Crystal record: AgPt3AlGa (Pmc21)

AgPt3AlGa was derived from Au2Al (Pnma) by making a 1 + 1 superlattice of Al and Ga (010) planes, then replacing Au by Ag, then replacing 75% of the Ag by Pt in an ordered pattern.

Method
r2SCAN: meta-GGA DFT (our DFT code), gave the structure
HISS+SOC: hybrid DFT (our DFT code), at the r2SCAN geometry
SevenNet-l3i5: machine-learned potential, relaxed for itself

Computing times, on virtual CPUs of a shared AMD EPYC server
Method | k-points | One run
r2SCAN (our DFT code) | 10×5×3 | 1.9 min on 1 CPU
r2SCAN (GPAW) | 10×5×3 | not given
MS-B86bl (VASP) | 10×5×3 | not given
HSE06 (our DFT code) | 10×5×3 | 2.6 min on 6 CPUs
HISS+SOC (our DFT code) | 10×5×3 | 7.6 min on 16 CPUs
SevenNet-l3i5 | n/a | under 1 s on 1 CPU
One run is the wall time to compute the 12-atom cell from scratch, at fixed geometry with those k-points, plus any analysis of its bands, orbitals and charges, which differs between methods.

HISS+SOC tends to make a metal's bands too wide and its moments too large, so a GGA is often nearer to measurement. HISS is a doubly range-separated hybrid on PBE, with exact exchange only at middle range. The density of states is a broadened average over interpolated bands, and can be 20% or more from the value at the Fermi level itself.

Structure
The crystal is orthorhombic (Pmc21). Its primitive cell in POSCAR format:
AgPt3AlGa
1.0
0 0 -2.8305
0 -6.8862 0
-9.3195 0 0
Ga Al Ag Pt
2 2 2 6
Direct
0.75 0.3835 0.7203
0.75 0.8835 0.7797
0.25 0.6144 0.2029
0.25 0.1144 0.2971
0.75 0.4111 0.4269
0.75 0.9111 0.0731
0.25 0.6661 0.6171
0.25 0.1661 0.8829
0.75 0.3238 0.1274
0.25 0.6011 0.9258
0.25 0.1011 0.5742
0.75 0.8238 0.3726

Stability
At 0 K, SevenNet-l3i5 finds no imaginary vibration in a supercell of 24 atoms. Its r2SCAN energy of mixing from Ag4AlGa and Pt4AlGa in the Pmc21 structure is −62 meV/atom.

Properties
Method | Formation energy (eV/atom) | Volume per atom (Å³) | Bulk modulus (GPa) | Density of states within 0.4 eV of E_F (states/eV per atom)
r2SCAN | −0.565 | 15.14 | n/a | 0.30
HISS+SOC | n/a | n/a | n/a | 0.25
SevenNet-l3i5 | −0.557 | 15.60 | 167 | n/a

It has no band gap in r2SCAN. It has none in HSE06 or HISS+SOC either.